Relaxed structures: HfAsP

In HfAsP, every Hf atom was replaced by Zr, Nb or Ta. Each began in the structure of HfAsP, and the atoms and the lattice relaxed within its symmetry.

HfAsP (P4/nmm), relaxed in LDA (GPAW):
{"group": "P4/nmm", "origin": 2, "cell": {"a": 3.563, "c": 7.862}, "sites": [["As", "2c", 0.25, 0.25, 0.3846], ["Hf", "2c", 0.25, 0.25, 0.7449], ["P", "2a", 0.25, 0.75, 0]]}

ZrAsP (P4/nmm), relaxed in LDA (GPAW):
{"group": "P4/nmm", "origin": 2, "cell": {"a": 3.576, "c": 7.949}, "sites": [["As", "2c", 0.25, 0.25, 0.3849], ["P", "2a", 0.25, 0.75, 0], ["Zr", "2c", 0.25, 0.25, 0.7452]]}

ZrAsP (P4/nmm), relaxed in r2SCAN (our DFT code):
{"group": "P4/nmm", "origin": 2, "cell": {"a": 3.645, "c": 8.081}, "sites": [["As", "2c", 0.25, 0.25, 0.3824], ["P", "2a", 0.25, 0.75, 0], ["Zr", "2c", 0.25, 0.25, 0.7438]]}

NbAsP (P4/nmm), relaxed in LDA (GPAW):
{"group": "P4/nmm", "origin": 2, "cell": {"a": 3.496, "c": 7.621}, "sites": [["As", "2c", 0.25, 0.25, 0.3873], ["Nb", "2c", 0.25, 0.25, 0.7557], ["P", "2a", 0.25, 0.75, 0]]}

NbAsP (P4/nmm), relaxed in r2SCAN (our DFT code):
{"group": "P4/nmm", "origin": 2, "cell": {"a": 3.558, "c": 7.705}, "sites": [["As", "2c", 0.25, 0.25, 0.3859], ["Nb", "2c", 0.25, 0.25, 0.7561], ["P", "2a", 0.25, 0.75, 0]]}

TaAsP (P4/nmm), relaxed in LDA (GPAW):
{"group": "P4/nmm", "origin": 2, "cell": {"a": 3.515, "c": 7.557}, "sites": [["As", "2c", 0.25, 0.25, 0.3851], ["P", "2a", 0.25, 0.75, 0], ["Ta", "2c", 0.25, 0.25, 0.7551]]}

TaAsP (P4/nmm), relaxed in r2SCAN (our DFT code):
{"group": "P4/nmm", "origin": 2, "cell": {"a": 3.573, "c": 7.611}, "sites": [["As", "2c", 0.25, 0.25, 0.3837], ["P", "2a", 0.25, 0.75, 0], ["Ta", "2c", 0.25, 0.25, 0.7553]]}

NbAsP (P4/nmm), held on the lattice of HfAsP, relaxed in PBEsol (our DFT code):
{"group": "P4/nmm", "origin": 2, "cell": {"a": 3.584, "c": 7.917}, "sites": [["As", "2c", 0.25, 0.25, 0.384], ["Nb", "2c", 0.25, 0.25, 0.7592], ["P", "2a", 0.25, 0.75, 0]]}

NbAsP (P4/nmm), held on the lattice of HfAsP, relaxed in LDA (GPAW):
{"group": "P4/nmm", "origin": 2, "cell": {"a": 3.563, "c": 7.863}, "sites": [["As", "2c", 0.25, 0.25, 0.3837], ["Nb", "2c", 0.25, 0.25, 0.759], ["P", "2a", 0.25, 0.75, 0]]}

NbAsP (P4/nmm), held on the lattice of HfAsP, relaxed in r2SCAN (our DFT code):
{"group": "P4/nmm", "origin": 2, "cell": {"a": 3.622, "c": 7.981}, "sites": [["As", "2c", 0.25, 0.25, 0.3808], ["Nb", "2c", 0.25, 0.25, 0.7602], ["P", "2a", 0.25, 0.75, 0]]}
